Sr4CuCrO6 (Cmcm)

The starting structure is that of Ba4AgAuO6 (Cmcm), with Ag replaced by Cr, Ba replaced by Sr, and Au replaced by Cu.

VASP relaxed the atoms and the lattice in PBE+U, with PBE PAW potentials (O, Cr_pv, Cu, Sr_sv), a 520 eV cutoff, Gaussian smearing of 0.05 eV, U = 3.7 eV on Cr d and 5×5×2 k-points along the computed cell's own vectors. r2SCAN was run once at that geometry, with no U, from the same starting spins. Its potential for Cr has the 3p shell in the core. The spins are collinear and spin–orbit coupling is left out, so no moment has an orbital part. An atom's moment is the part within a sphere round it, so the atoms' moments needn't add up to the cell's. In a test, such moments on V to Ni lay typically 0.2 to 0.4 μB from measured ordered moments. In a test, a search of spin orders like the one below ended with antiparallel spins for three in four known antiferromagnets, and with parallel ones for seven in eight ferromagnets.

Computing times, on virtual CPUs of a shared Intel Xeon server
Method | k-points | Work | Runs | Total CPU time
PBE+U (VASP) | 5×5×2 | 1 cell of 24 atoms, relaxed | 10 | 11 h
r2SCAN (VASP) | 5×5×2 | 1 cell of 24 atoms, fixed geometry | 1 | 2.6 h
A total includes any relaxation, mostly from another method's geometry, and further runs for band edges, spin states, other properties or references, whose cells and meshes can differ.

The PBE+U formation energy is against the pure elements, each relaxed by the same method but with no U on Cr. It includes the fitted corrections of Wang et al. (2021) that the Materials Project uses: −0.687 eV for each O and −1.999 eV for each Cr. In a test on known compounds, such values lay typically 0.05 eV per atom from measured enthalpies, and over 0.18 in one case of ten. It doesn't show whether the crystal is stable against other compounds.

Property | Method and value
Net spin moment of the 24-atom cell | PBE+U gives 0.00 μB, r2SCAN gives 0.00 μB
Formation energy | PBE+U gives −2.507 eV/atom
Volume | PBE+U gives 15.55 Å³ per atom

In PBE+U the state given has antiparallel spins that cancel, and a gap at the computed k-points. Its spins started with sizes of 4 μB on Cr. The crystal was first relaxed from a start with parallel spins, and one other pattern of signs was then tried at that geometry. That lay 20 meV per atom of Cr below the first state, so it was relaxed in its turn and is the one given. The first had parallel spins, with a net moment of 6.00 μB for this cell. An order that wasn't tried may lie lower. The relaxation kept the symmetry of the atoms and their starting spins. Any distortions of under 0.02 Å were then averaged out.

The crystal is orthorhombic (Cmcm). Its 24-atom cell in POSCAR format:
Sr4CuCrO6
1.0
6.387 -2.6857 0
6.387 2.6857 0
0 0 10.881
O Cr Cu Sr
12 2 2 8
Direct
0.5736 0.7408 0.25
0.8449 0.8449 0.5
0.2592 0.4264 0.25
0.6939 0.3061 0.3804
0.8449 0.8449 0
0.1551 0.1551 0
0.7408 0.5736 0.75
0.4264 0.2592 0.75
0.6939 0.3061 0.1196
0.1551 0.1551 0.5
0.3061 0.6939 0.6196
0.3061 0.6939 0.8804
0.4596 0.5404 0.25
0.5404 0.4596 0.75
0 0 0
0 0 0.5
0.9125 0.7906 0.75
0.3502 0.3502 0.5
0.0875 0.2094 0.25
0.2094 0.0875 0.75
0.7906 0.9125 0.25
0.6498 0.6498 0
0.6498 0.6498 0.5
0.3502 0.3502 0

Spin moments in μB, in the same order of atoms:
PBE+U: −0.01 0.00 −0.01 −0.07 0.00 0.00 0.01 0.01 −0.07 0.00 0.07 0.07 3.17 −3.18 0.00 0.00 −0.01 0.00 0.01 −0.01 0.01 0.00 0.00 0.00
r2SCAN: 0.01 0.00 0.01 −0.04 0.00 0.00 −0.01 −0.01 −0.04 0.00 0.04 0.04 2.99 −3.00 0.00 0.00 −0.01 0.00 0.01 −0.01 0.01 0.00 0.00 0.00